Relaxed structures: CaAu5

In CaAu5, every Au atom was replaced by Ag or Cd. Each began in the structure of CaAu5, and the atoms and the lattice relaxed within its symmetry.

CaAu5 (P6/mmm), relaxed in PBEsol+SOC (VASP):
{"group": "P6/mmm", "cell": {"a": 5.485, "c": 4.591}, "sites": [["Au", "2c", "1/3", "2/3", 0], ["Au", "3g", 0, 0.5, 0.5], ["Ca", "1a", 0, 0, 0]]}

CaAu5 (P6/mmm), relaxed in MS-B86bl (VASP):
{"group": "P6/mmm", "cell": {"a": 5.527, "c": 4.609}, "sites": [["Au", "2c", "1/3", "2/3", 0], ["Au", "3g", 0, 0.5, 0.5], ["Ca", "1a", 0, 0, 0]]}

CaAg5 (P6/mmm), relaxed in r2SCAN (our DFT code):
{"group": "P6/mmm", "cell": {"a": 5.56, "c": 4.653}, "sites": [["Ag", "2c", "1/3", "2/3", 0], ["Ag", "3g", 0, 0.5, 0.5], ["Ca", "1a", 0, 0, 0]]}

CaAg5 (P6/mmm), relaxed in PBEsol+SOC (VASP):
{"group": "P6/mmm", "cell": {"a": 5.495, "c": 4.603}, "sites": [["Ag", "2c", "1/3", "2/3", 0], ["Ag", "3g", 0, 0.5, 0.5], ["Ca", "1a", 0, 0, 0]]}

CaAg5 (P6/mmm), relaxed in MS-B86bl (VASP):
{"group": "P6/mmm", "cell": {"a": 5.585, "c": 4.638}, "sites": [["Ag", "2c", "1/3", "2/3", 0], ["Ag", "3g", 0, 0.5, 0.5], ["Ca", "1a", 0, 0, 0]]}

CaCd5 (P6/mmm), relaxed in PBEsol (our DFT code):
{"group": "P6/mmm", "cell": {"a": 5.827, "c": 4.741}, "sites": [["Ca", "1a", 0, 0, 0], ["Cd", "2c", "1/3", "2/3", 0], ["Cd", "3g", 0, 0.5, 0.5]]}

CaCd5 (P6/mmm), relaxed in PBEsol+SOC (VASP):
{"group": "P6/mmm", "cell": {"a": 5.827, "c": 4.746}, "sites": [["Ca", "1a", 0, 0, 0], ["Cd", "2c", "1/3", "2/3", 0], ["Cd", "3g", 0, 0.5, 0.5]]}

CaCd5 (P6/mmm), relaxed in MS-B86bl (VASP):
{"group": "P6/mmm", "cell": {"a": 5.923, "c": 4.788}, "sites": [["Ca", "1a", 0, 0, 0], ["Cd", "2c", "1/3", "2/3", 0], ["Cd", "3g", 0, 0.5, 0.5]]}

CaCd5 (P6/mmm), held on the lattice of CaAu5, relaxed in r2SCAN (our DFT code):
{"group": "P6/mmm", "cell": {"a": 5.526, "c": 4.681}, "sites": [["Ca", "1a", 0, 0, 0], ["Cd", "2c", "1/3", "2/3", 0], ["Cd", "3g", 0, 0.5, 0.5]]}

CaCd5 (P6/mmm), held on the lattice of CaAu5, relaxed in PBEsol (our DFT code):
{"group": "P6/mmm", "cell": {"a": 5.491, "c": 4.619}, "sites": [["Ca", "1a", 0, 0, 0], ["Cd", "2c", "1/3", "2/3", 0], ["Cd", "3g", 0, 0.5, 0.5]]}

CaCd5 (P6/mmm), held on the lattice of CaAu5, relaxed in PBEsol+SOC (VASP):
{"group": "P6/mmm", "cell": {"a": 5.485, "c": 4.591}, "sites": [["Ca", "1a", 0, 0, 0], ["Cd", "2c", "1/3", "2/3", 0], ["Cd", "3g", 0, 0.5, 0.5]]}

CaCd5 (P6/mmm), held on the lattice of CaAu5, relaxed in MS-B86bl (VASP):
{"group": "P6/mmm", "cell": {"a": 5.527, "c": 4.609}, "sites": [["Ca", "1a", 0, 0, 0], ["Cd", "2c", "1/3", "2/3", 0], ["Cd", "3g", 0, 0.5, 0.5]]}
